Ni3BP (Cmcm)

The starting structure is that of Cr3CP (Cmcm), with Cr replaced by Ni, and C replaced by B.

Method
VASP relaxed the atoms and the lattice in PBE, with PBE PAW potentials (B, P, Ni_pv), a 520 eV cutoff, Gaussian smearing of 0.1 eV and 11×11×4 k-points along the computed cell's own vectors. The spins are collinear and spin–orbit coupling is left out, so no moment has an orbital part. An atom's moment is the part within a sphere round it, so the atoms' moments needn't add up to the cell's.

Computing times, on virtual CPUs of a shared Intel Xeon server
Method | k-points | Work | Runs | Total CPU time
PBE (VASP) | 11×11×4 | 1 cell of 10 atoms, relaxed | 9 | 4.7 h
A total includes any relaxation, mostly from another method's geometry, and further runs for band edges, spin states, other properties or references, whose cells and meshes can differ.

A machine-learned potential finds that the relaxed structure, once disturbed, distorts and gains about 31 meV per atom or more. The atoms moved far, or the cell changed much in shape, as it relaxed. So its bonds may not be those of the starting structure. The PBE formation energy is against the pure elements, each relaxed by the same method, and has no fitted corrections. In a test on known compounds, such values lay typically 0.05 eV per atom from measured enthalpies, and over 0.18 in one case of ten. It doesn't show whether the crystal is stable against other compounds.

Results
Property | Method and value
Net spin moment of the 10-atom cell | PBE gives 0.00 μB
Formation energy | PBE gives −0.187 eV/atom
Volume | PBE gives 10.36 Å³ per atom

In PBE the state given has no atom with a moment of 0.1 μB or more, and no gap or one of under 0.1 eV. Its spins started with sizes of 1.5 μB on Ni. The crystal was first relaxed from a start with parallel spins, and two other patterns of signs were then tried at that geometry. Both ended with much the same moments as the first. An order that wasn't tried may lie lower. The relaxation kept the symmetry of the atoms and their starting spins. Any distortions of under 0.02 Å were then averaged out.

Structure
The crystal is orthorhombic, Cmcm (No. 63), with a = 2.643 Å, b = 10.717 Å, c = 7.317 Å. These and the sites are of the conventional cell, and the computed one has 10 atoms.

Element | Site | Position | Spin moment in PBE (μB)
B | 4a | 0, 0, 0 | 0.00
P | 4c | 0, 0.7476, 1/4 | 0.00
Ni | 8f | 0, 0.3581, 0.0415 | 0.00
Ni | 4c | 0, 0.0674, 1/4 | 0.00